Relaxed structures: Ag2MnSiO4

The amount of Pb in strained Ag2MnSiO4 was varied, by putting it in place of one Ag atom in cells of 32 and 16 atoms. In each cell the atoms and the lattice normal to the strained plane relaxed.

Ag2MnSiO4 (P-3m1), under +3% of biaxial strain in the (0001) plane (on the ordered crystal's own axes), spin-polarized, relaxed in PBEsol (VASP):
{"group": "P-3m1", "cell": {"a": 2.845, "c": 15.838}, "sites": [["Ag", "2d", "1/3", "2/3", 0.2781], ["Mn", "1b", 0, 0, 0.5], ["O", "2d", "1/3", "2/3", 0.0546], ["O", "2d", "1/3", "2/3", 0.4379], ["Si", "1a", 0, 0, 0]]}

Pb substituting for Ag in Ag2MnSiO4 (P-3m1), under +3% of biaxial strain in the (0001) plane (on the ordered crystal's own axes), 12.5% Pb, spin-polarized, relaxed in PBEsol (VASP):
{"group": "P3m1", "cell": {"a": 5.691, "c": 15.683}, "sites": [["Ag", "1b", "1/3", "2/3", 0.2792], ["Ag", "3d", 0.3333, 0.1667, 0.28], ["Ag", "3d", 0.5, 0, 0.7229], ["Mn", "1c", "2/3", "1/3", 0.5034], ["Mn", "3d", 0.1673, 0.3347, 0.5036], ["O", "1a", 0, 0, 0.57], ["O", "1a", 0, 0, 0.9388], ["O", "1b", "1/3", "2/3", 0.0502], ["O", "1b", "1/3", "2/3", 0.4408], ["O", "3d", 0.0001, 0.5, 0.94], ["O", "3d", 0.0001, 0.5, 0.5666], ["O", "3d", 0.3323, 0.1661, 0.4415], ["O", "3d", 0.3324, 0.1662, 0.0498], ["Pb", "1a", 0, 0, 0.7232], ["Si", "1c", "2/3", "1/3", 0.9951], ["Si", "3d", 0.1668, 0.3337, 0.9954]]}

Pb substituting for Ag in Ag2MnSiO4 (P-3m1), under +3% of biaxial strain in the (0001) plane (on the ordered crystal's own axes), 25% Pb, spin-polarized, relaxed in PBEsol (VASP):
16
Lattice="1.4227 -2.4642 0 1.4227 2.4642 0 0 0 32.3097" pbc="T T T"
O 1.423 0.821 0.857
Ag 1.423 0.821 4.351
O 1.423 0.821 6.876
Mn 0 0 7.859
O 1.423 -0.821 8.866
Pb 1.423 -0.821 11.539
O 1.423 -0.821 15.444
Si 0 0 16.318
O 1.423 0.821 17.174
Ag 1.423 0.821 20.809
O 1.423 0.821 23.334
Mn 0 0 24.318
O 1.423 -0.821 25.299
Ag 1.423 -0.821 27.849
O 1.423 -0.821 31.437
Si 0 0 32.301
